Relaxed structures: CsMnCl3

In CsMnCl3, one Mn atom in 6 (site 2 of 3) was replaced by Cu or In. All runs used one cell of 30 atoms, in which the atoms and the lattice relaxed.

CsMnCl3 (R3m), spin-polarized, relaxed in PBEsol (VASP):
{"group": "R3m", "cell": {"a": 7.182, "c": 26.73}, "sites": [["Cl", "9b", 0.0007, 0.5003, 0.0002], ["Cl", "9b", 0.0182, 0.5091, 0.2238], ["Cl", "9b", 0.1745, 0.3489, 0.1092], ["Cs", "3a", 0, 0, 0.2206], ["Cs", "3a", 0, 0, 0.7804], ["Cs", "3a", 0, 0, 0.9991], ["Mn", "3a", 0, 0, 0.3852], ["Mn", "3a", 0, 0, 0.4986], ["Mn", "3a", 0, 0, 0.6165]]}

CsMnCl3 (R3m), spin-polarized, relaxed in LDA (SIESTA):
{"group": "R3m", "cell": {"a": 6.98, "c": 26.207}, "sites": [["Cl", "9b", 0.0011, 0.5005, 0.0002], ["Cl", "9b", 0.0099, 0.505, 0.2234], ["Cl", "9b", 0.17, 0.34, 0.1096], ["Cs", "3a", 0, 0, 0.2215], ["Cs", "3a", 0, 0, 0.7793], ["Cs", "3a", 0, 0, 0.9991], ["Mn", "3a", 0, 0, 0.3864], ["Mn", "3a", 0, 0, 0.4984], ["Mn", "3a", 0, 0, 0.6158]]}

Cu substituting for Mn (site 2 of 3) in CsMnCl3 (R3m), 1 in 6, spin-polarized, relaxed in PBEsol (VASP):
30
Lattice="7.1384 0 0 3.5692 -6.182 0 3.5692 2.0607 -17.6881" pbc="T T T"
Cs 7.138 -4.121 -17.597
Cu 7.138 0 -16.317
Cl 7.138 -1.954 -14.829
Cl 5.446 0.977 -14.829
Cl 8.831 0.977 -14.829
Cs 10.708 -2.061 -14.717
Mn 7.138 0 -13.343
Cs 7.138 -4.121 -11.92
Cl 10.708 -4.218 -11.788
Cl 5.438 -0.982 -11.788
Cl 8.839 -0.982 -11.788
Mn 7.138 0 -10.272
Cl 7.138 -2.053 -8.854
Cs 10.708 -2.061 -8.86
Cl 5.36 1.027 -8.854
Cl 8.917 1.027 -8.854
Mn 7.138 -4.121 -7.521
Cl 5.442 -3.142 -5.91
Cl 8.835 -3.142 -5.91
Cs 7.138 0 -5.864
Cl 3.569 0.102 -5.91
Mn 7.138 -4.121 -4.376
Cs 3.569 -2.061 -2.936
Cl 5.455 -5.093 -2.824
Cl 8.821 -5.093 -2.824
Cl 7.138 -2.178 -2.824
Mn 7.138 -4.121 -1.29
Cl 7.138 -6.164 -0.002
Cl 5.37 -3.1 -0.002
Cl 8.907 -3.1 -0.002

Cu substituting for Mn (site 2 of 3) in CsMnCl3 (R3m), 1 in 6, spin-polarized, relaxed in BEEF-vdW (VASP):
30
Lattice="7.4541 0 0 3.727 -6.4554 0 3.727 2.1518 -18.4106" pbc="T T T"
Cs 7.454 -4.304 -18.338
Cu 7.454 0 -16.969
Cl 7.454 -1.997 -15.442
Cl 5.725 0.998 -15.442
Cl 9.183 0.998 -15.442
Cs 11.181 -2.152 -15.298
Mn 7.454 0 -13.876
Cs 7.454 -4.304 -12.4
Cl 11.181 -4.452 -12.25
Cl 5.719 -1.002 -12.25
Cl 9.189 -1.002 -12.25
Mn 7.454 0 -10.659
Cs 11.181 -2.152 -9.219
Cl 7.454 -2.149 -9.208
Cl 5.593 1.075 -9.208
Cl 9.315 1.075 -9.208
Mn 7.454 -4.304 -7.833
Cl 5.721 -3.303 -6.16
Cl 9.187 -3.303 -6.16
Cl 3.727 0.151 -6.16
Cs 7.454 0 -6.079
Mn 7.454 -4.304 -4.573
Cs 3.727 -2.152 -3.086
Cl 5.736 -5.296 -2.952
Cl 9.172 -5.296 -2.952
Cl 7.454 -2.32 -2.952
Mn 7.454 -4.304 -1.331
Cl 7.454 -6.415 -0.016
Cl 5.626 -3.248 -0.016
Cl 9.283 -3.248 -0.016

Cu substituting for Mn (site 2 of 3) in CsMnCl3 (R3m), 1 in 6, spin-polarized, relaxed in LDA (SIESTA):
30
Lattice="6.9439 0 0 3.4719 -6.0136 0 3.4719 2.0045 -17.3648" pbc="T T T"
Cs 6.944 -4.009 -17.282
Cu 6.944 0 -15.989
Cl 6.944 -1.958 -14.528
Cs 10.416 -2.005 -14.474
Cl 5.248 0.979 -14.528
Cl 8.64 0.979 -14.528
Mn 6.944 0 -13.099
Cs 6.944 -4.009 -11.658
Cl 10.416 -4.055 -11.579
Cl 5.247 -0.979 -11.579
Cl 8.64 -0.979 -11.579
Mn 6.944 0 -10.114
Cl 6.944 -1.992 -8.689
Cs 10.416 -2.005 -8.701
Cl 5.219 0.996 -8.689
Cl 8.669 0.996 -8.689
Mn 6.944 -4.009 -7.369
Cl 5.253 -3.033 -5.795
Cl 8.635 -3.033 -5.795
Cs 6.944 0 -5.782
Cl 3.472 0.052 -5.795
Mn 6.944 -4.009 -4.296
Cs 3.472 -2.005 -2.872
Cl 5.264 -4.979 -2.787
Cl 8.623 -4.979 -2.787
Cl 6.944 -2.07 -2.787
Mn 6.944 -4.009 -1.296
Cl 6.944 -5.997 -0.015
Cl 5.222 -3.015 -0.015
Cl 8.665 -3.015 -0.015

In substituting for Mn (site 2 of 3) in CsMnCl3 (R3m), 1 in 6, spin-polarized, relaxed in PBEsol (VASP):
30
Lattice="7.2463 0 0 3.6231 -6.2755 0 3.6231 2.0918 -18.148" pbc="T T T"
In 7.246 0 -16.776
Cs 10.869 -2.092 -14.992
Cl 7.246 -2.036 -14.955
Cl 5.483 1.018 -14.955
Cl 9.01 1.018 -14.955
Mn 7.246 0 -13.474
Cl 10.869 -4.299 -11.957
Cs 7.246 -4.184 -12.042
Cl 5.534 -0.988 -11.957
Cl 8.958 -0.988 -11.957
Mn 7.246 0 -10.431
Cs 3.623 -2.092 -9.037
Cl 7.246 -2.085 -9.048
Cl 5.441 1.042 -9.048
Cl 9.052 1.042 -9.048
Mn 7.246 -4.184 -7.727
Cl 5.545 -3.201 -6.133
Cl 8.948 -3.201 -6.133
Cs 7.246 0 -6.051
Cl 3.623 0.127 -6.133
Mn 7.246 -4.184 -4.587
Cs 3.623 -2.092 -3.17
Cl 5.529 -5.175 -3.083
Cl 8.964 -5.175 -3.083
Cl 7.246 -2.201 -3.083
Mn 7.246 -4.184 -1.585
Cl 7.246 -6.143 -0.157
Cl 5.55 -3.204 -0.157
Cl 8.943 -3.204 -0.157
Cs 7.246 0 -0.057

In substituting for Mn (site 2 of 3) in CsMnCl3 (R3m), 1 in 6, spin-polarized, relaxed in BEEF-vdW (VASP):
30
Lattice="7.56 0 0 3.78 -6.5471 0 3.78 2.1824 -18.8171" pbc="T T T"
In 7.56 0 -17.415
Cs 11.34 -2.182 -15.543
Cl 7.56 -2.079 -15.538
Cl 5.759 1.04 -15.538
Cl 9.361 1.04 -15.538
Mn 7.56 0 -13.991
Cs 7.56 -4.365 -12.512
Cl 11.34 -4.534 -12.406
Cl 5.816 -1.007 -12.406
Cl 9.304 -1.007 -12.406
Mn 7.56 0 -10.794
Cl 5.668 -5.457 -9.385
Cl 9.452 -5.457 -9.385
Cs 3.78 -2.182 -9.377
Cl 7.56 -2.18 -9.385
Mn 7.56 -4.365 -8.015
Cl 5.822 -3.361 -6.362
Cl 9.298 -3.361 -6.362
Cl 3.78 0.175 -6.362
Cs 7.56 0 -6.236
Mn 7.56 -4.365 -4.759
Cs 3.78 -2.182 -3.305
Cl 5.811 -5.375 -3.181
Cl 9.309 -5.375 -3.181
Cl 7.56 -2.345 -3.181
Mn 7.56 -4.365 -1.583
Cl 7.56 -6.41 -0.144
Cl 5.789 -3.342 -0.144
Cl 9.331 -3.342 -0.144
Cs 7.56 0 -0.046

In substituting for Mn (site 2 of 3) in CsMnCl3 (R3m), 1 in 6, spin-polarized, relaxed in r2SCAN (VASP):
30
Lattice="7.3632 0 0 3.6816 -6.3767 0 3.6816 2.1256 -18.4351" pbc="T T T"
In 7.363 0 -17.031
Cl 7.363 -2.055 -15.216
Cs 11.045 -2.126 -15.213
Cl 5.583 1.028 -15.216
Cl 9.143 1.028 -15.216
Mn 7.363 0 -13.707
Cs 7.363 -4.251 -12.257
Cl 11.045 -4.382 -12.158
Cl 5.636 -0.997 -12.158
Cl 9.091 -0.997 -12.158
Mn 7.363 0 -10.576
Cs 3.682 -2.126 -9.185
Cl 7.363 -2.121 -9.196
Cl 1.837 1.061 -9.196
Cl 5.526 1.061 -9.196
Mn 7.363 -4.251 -7.851
Cl 5.641 -3.257 -6.234
Cl 9.085 -3.257 -6.234
Cl 3.682 0.137 -6.234
Cs 7.363 0 -6.102
Mn 7.363 -4.251 -4.668
Cs 3.682 -2.126 -3.231
Cl 5.631 -5.251 -3.122
Cl 9.095 -5.251 -3.122
Cl 7.363 -2.251 -3.122
Mn 7.363 -4.251 -1.555
Cl 7.363 -6.269 -0.138
Cl 5.616 -3.242 -0.138
Cl 9.111 -3.242 -0.138
Cs 7.363 0 -0.089

In substituting for Mn (site 2 of 3) in CsMnCl3 (R3m), 1 in 6, spin-polarized, relaxed in LDA (SIESTA):
30
Lattice="7.0287 0 0 3.5144 -6.0871 0 3.5144 2.029 -17.8339" pbc="T T T"
In 7.029 0 -16.455
Cs 10.543 -2.029 -14.76
Cl 7.029 -2.042 -14.662
Cl 5.26 1.021 -14.662
Cl 8.797 1.021 -14.662
Mn 7.029 0 -13.23
Cs 7.029 -4.058 -11.787
Cl 10.543 -4.112 -11.756
Cl 5.318 -0.988 -11.756
Cl 8.739 -0.988 -11.756
Mn 7.029 0 -10.283
Cs 3.514 -2.029 -8.875
Cl 7.029 -2.017 -8.887
Cl 5.282 1.008 -8.887
Cl 8.775 1.008 -8.887
Mn 7.029 -4.058 -7.573
Cl 5.331 -3.078 -6.016
Cl 8.726 -3.078 -6.016
Cs 7.029 0 -5.97
Cl 3.514 0.069 -6.016
Mn 7.029 -4.058 -4.506
Cs 3.514 -2.029 -3.094
Cl 5.311 -5.05 -3.048
Cl 8.747 -5.05 -3.048
Cl 7.029 -2.074 -3.048
Mn 7.029 -4.058 -1.62
Cl 7.029 -5.961 -0.182
Cl 5.38 -3.106 -0.182
Cl 8.677 -3.106 -0.182
Cs 7.029 0 -0.035
